Relaxed structures: C

In pure C, one C atom in 32 was replaced by B, Ga or Sn. All runs used one cell of 32 atoms, in which the atoms and the lattice relaxed.

B substituting for C in C (Ia-3), 1 in 32, relaxed in PBEsol (VASP):
{"group": "R3", "cell": {"a": 6.322, "c": 15.409}, "sites": [["B", "3a", 0, 0, 0.1742], ["C", "3a", 0, 0, 0.0745], ["C", "3a", 0, 0, 0.3268], ["C", "3a", 0, 0, 0.4222], ["C", "3a", 0, 0, 0.5779], ["C", "3a", 0, 0, 0.6726], ["C", "3a", 0, 0, 0.8278], ["C", "3a", 0, 0, 0.923], ["C", "9b", 0.0385, 0.2688, 0.9425], ["C", "9b", 0.039, 0.2764, 0.1927], ["C", "9b", 0.0413, 0.2709, 0.693], ["C", "9b", 0.0431, 0.27, 0.4431], ["C", "9b", 0.1008, 0.7056, 0.4741], ["C", "9b", 0.1045, 0.7093, 0.2239], ["C", "9b", 0.1046, 0.7087, 0.9736], ["C", "9b", 0.1057, 0.7068, 0.7241]]}

Ga substituting for C in C (Ia-3), 1 in 32, spin-polarized, relaxed in PBEsol (VASP):
{"group": "R3", "cell": {"a": 6.449, "c": 15.53}, "sites": [["C", "3a", 0, 0, 0.0617], ["C", "3a", 0, 0, 0.3269], ["C", "3a", 0, 0, 0.4216], ["C", "3a", 0, 0, 0.5796], ["C", "3a", 0, 0, 0.6733], ["C", "3a", 0, 0, 0.8283], ["C", "3a", 0, 0, 0.9241], ["C", "9b", 0.0261, 0.4015, 0.8605], ["C", "9b", 0.0338, 0.2651, 0.9431], ["C", "9b", 0.0423, 0.2707, 0.6938], ["C", "9b", 0.0516, 0.2697, 0.4434], ["C", "9b", 0.0938, 0.7015, 0.4736], ["C", "9b", 0.1052, 0.7123, 0.9725], ["C", "9b", 0.1085, 0.7082, 0.7231], ["C", "9b", 0.1092, 0.7118, 0.2241], ["Ga", "3a", 0, 0, 0.1821]]}

Sn substituting for C in C (Ia-3), 1 in 32, relaxed in PBEsol (VASP):
{"group": "R3", "cell": {"a": 6.51, "c": 15.786}, "sites": [["C", "3a", 0, 0, 0.0574], ["C", "3a", 0, 0, 0.3288], ["C", "3a", 0, 0, 0.4219], ["C", "3a", 0, 0, 0.5818], ["C", "3a", 0, 0, 0.6739], ["C", "3a", 0, 0, 0.828], ["C", "3a", 0, 0, 0.9222], ["C", "9b", 0.0135, 0.3911, 0.8623], ["C", "9b", 0.0324, 0.2623, 0.9433], ["C", "9b", 0.0432, 0.2713, 0.6939], ["C", "9b", 0.0539, 0.269, 0.4439], ["C", "9b", 0.0928, 0.7008, 0.4729], ["C", "9b", 0.1041, 0.7131, 0.9725], ["C", "9b", 0.1104, 0.708, 0.721], ["C", "9b", 0.1135, 0.7114, 0.2253], ["Sn", "3a", 0, 0, 0.1802]]}
